Crystal record: SbAlPAs (I41md)

This crystal was derived from InAlPAs (I41md; itself made from InAs by substitution) by replacing In by Sb.

Method
The geometry is from r2SCAN (VASP, 450 eV cutoff) under symmetry constraints. Values from PBEsol (VASP) and the machine-learned potential PET-MAD-S 1.6 follow a separate relaxation.

Computing times, on virtual CPUs of a shared Intel Xeon server
Method | k-points | One run
r2SCAN (VASP) | 9×9×9 | not given
PBEsol (VASP) | 9×9×9 | not given
MS2 (GPAW) | 9×9×9 | 6.8 min on 6 CPUs
HSE06 (VASP) | 5×5×5 | not given
PET-MAD-S 1.6 | n/a | under 1 s on 1 CPU
One run is the wall time to compute the 8-atom cell from scratch, at fixed geometry with those k-points, plus any analysis of its bands, orbitals and charges, which differs between methods.

A machine-learned potential finds that this structure, once disturbed, distorts and gains at least 76 meV per atom. The formation energy's elemental references include orthorhombic P. Optical values are for the mean permittivity over polarisations, from direct transitions, broadened by 0.1 eV or more, and lack excitons, local fields and phonons. They have a k-mesh of their own (14×14×14), which can leave them a few per cent off. Free electrons have Gaussian fillings of 0.2 eV here, and an assumed damping of 0.1 eV. In tests on known metals, the reflectance of orange or red light was typically 5 points off, but up to 30 in coloured ones such as copper and gold. In tests on known crystals, the index and extinction at 193 nm were typically 0.1 off, and at times 0.6. The density of states is a broadened average over interpolated bands, and can be 20% or more from the value at the Fermi level itself.

Structure
Tetragonal, I41md (No. 109), with a = 5.473 Å, c = 10.862 Å
Al 4a (0, 0, 0.2447)
P 4a (0, 0, 0.0099)
As 4a (0, 0, 0.4876)
Sb 4a (0, 0, 0.7579)

Properties
Property | r2SCAN | PBEsol | PET-MAD-S 1.6
Formation energy (eV/atom) | −0.034 | −0.066 | −0.047
Volume per atom (Å³) | 20.34 | 20.04 | 20.26
Reflectance at 589 nm (%) | 64.8 | 69.6 | n/a
Refractive index at 589 nm | 3.51 | 4.04 | n/a
Extinction coefficient at 193 nm | 2.48 | 2.62 | n/a
Density of states at E_F (states/eV per atom) | 0.31 | 0.33 | n/a

It has no band gap in r2SCAN. Local-orbital BLYP in the program SIESTA has no result, as it relaxes the parent to another structure.

Stability
At 0 K, PET-MAD-S 1.6 finds it unstable, with imaginary vibration at the zone centre (down to 125i cm⁻¹).